Relaxed structures: Ti8CN3

Films of Ti8CN3 with (100) faces were cut to different thicknesses. Each has the bulk's composition, and bare surfaces. Indices refer to the conventional cell of the ordered crystal (Cmmm). On the tetragonal axes of the simpler crystal in which C and N aren't told apart, (100) is of the type {110}. The in-plane lattice was held at the bulk's, and all atoms relaxed.

The (100) surface of Ti8CN3 (Cmmm), 3.5 Å film, relaxed in PBEsol (VASP):
12
Lattice="6.0638 0 0 0 6.9605 0 0 0 15.8313" pbc="T T F"
Ti 1.488 3.48 6.608
Ti 4.576 3.48 6.608
N 1.508 0 7.916
N 4.556 0 7.916
Ti 3.032 1.348 7.916
Ti 0 1.356 7.916
N 0 3.48 7.916
C 3.032 3.48 7.916
Ti 0 5.605 7.916
Ti 3.032 5.613 7.916
Ti 1.488 3.48 9.223
Ti 4.576 3.48 9.223

The (100) surface of Ti8CN3 (Cmmm), 7.0 Å film, relaxed in PBEsol (VASP):
24
Lattice="6.0638 0 0 0 6.9605 0 0 0 19.3101" pbc="T T F"
Ti 1.493 3.48 6.622
Ti 4.57 3.48 6.622
N 1.512 0 7.864
N 4.552 0 7.864
Ti 0 1.375 7.932
Ti 3.032 1.365 7.925
N 0 3.48 7.922
C 3.032 3.48 7.911
Ti 0 5.586 7.932
Ti 3.032 5.596 7.925
Ti 1.489 3.48 9.325
Ti 4.575 3.48 9.325
Ti 1.489 0 9.985
Ti 4.575 0 9.985
N 0 0 11.388
C 3.032 0 11.399
Ti 0 2.105 11.379
Ti 3.032 2.116 11.385
N 1.512 3.48 11.446
N 4.552 3.48 11.446
Ti 3.032 4.845 11.385
Ti 0 4.855 11.379
Ti 1.493 0 12.688
Ti 4.57 0 12.688

The (100) surface of Ti8CN3 (Cmmm), 10.4 Å film, relaxed in PBEsol (VASP):
36
Lattice="6.0638 0 0 0 6.9605 0 0 0 22.7888" pbc="T T F"
Ti 1.483 3.48 6.614
Ti 4.581 3.48 6.614
N 1.512 0 7.854
N 4.552 0 7.854
Ti 0 1.379 7.929
Ti 3.032 1.366 7.921
N 0 3.48 7.938
C 3.032 3.48 7.91
Ti 0 5.582 7.929
Ti 3.032 5.594 7.921
Ti 1.487 3.48 9.333
Ti 4.577 3.48 9.333
Ti 1.492 0 9.986
Ti 4.571 0 9.986
N 0 0 11.394
C 3.032 0 11.394
Ti 0 2.064 11.394
Ti 3.032 2.077 11.394
N 1.513 3.48 11.394
N 4.551 3.48 11.394
Ti 0 4.896 11.394
Ti 3.032 4.883 11.394
Ti 1.492 0 12.803
Ti 4.571 0 12.803
Ti 1.487 3.48 13.456
Ti 4.577 3.48 13.456
N 1.512 0 14.935
N 4.552 0 14.935
Ti 0 1.379 14.86
Ti 3.032 1.366 14.868
N 0 3.48 14.85
C 3.032 3.48 14.878
Ti 0 5.582 14.86
Ti 3.032 5.594 14.868
Ti 1.483 3.48 16.175
Ti 4.581 3.48 16.175
